Orthorhombic CoNi3GeSi3 from first principles

This crystal was built from Ni4GeSi3 (Amm2; itself made from NiSi by substitution) by replacing 25% of the Ni by Co in an ordered pattern.

The geometry is from PBEsol (VASP, 500 eV cutoff) under symmetry constraints. Values from the machine-learned potential MACE-MPA-0 follow a separate relaxation.

Computing times, on virtual CPUs of a shared Intel Xeon server
Method | k-points | One run
PBEsol (VASP) | 6×6×6 | 2.7 min on 4 CPUs
MACE-MPA-0 | n/a | 1.1 s on 1 CPU
One run is the wall time to compute the 16-atom cell from scratch, at fixed geometry with those k-points, plus any analysis of its bands, orbitals and charges, which differs between methods.

The properties listed below are for a state with no moment on Co or Ni. The density of states is a broadened average over interpolated bands, and can be 20% or more from the value at the Fermi level itself.

The crystal is orthorhombic (Imm2). Its primitive cell in extended XYZ format, in Å:
16
Lattice="0 -6.2009 0 -6.3194 0 0 3.1597 -3.1005 -4.7283" pbc="T T T"
Si -4.741 -1.567 -0.775
Si -1.579 -1.567 -0.775
Si 0 -6.201 -3.994
Si -3.16 -6.201 -3.992
Si -4.741 -4.634 -0.775
Si -1.579 -4.634 -0.775
Co -3.16 -3.1 -1.573
Co 0 -6.201 -1.578
Ni 0 -3.1 -1.612
Ni -1.575 -7.658 -3.109
Ni 1.575 -7.658 -3.109
Ni -3.16 -6.201 -1.634
Ni -1.575 -4.744 -3.109
Ni 1.575 -4.744 -3.109
Ge -3.16 -3.1 -3.947
Ge 0 -3.1 -3.963

Property | PBEsol | MACE-MPA-0
Formation energy (eV/atom) | −0.486 | −0.379
Volume per atom (Å³) | 11.58 | 11.89
Density of states within 0.4 eV of E_F (states/eV per atom) | 0.26 | n/a

It has no band gap in PBEsol, and the states at the Fermi level are mainly Ni d and Co d.

At 0 K, MACE-MPA-0 finds a vibration that is very soft or unstable.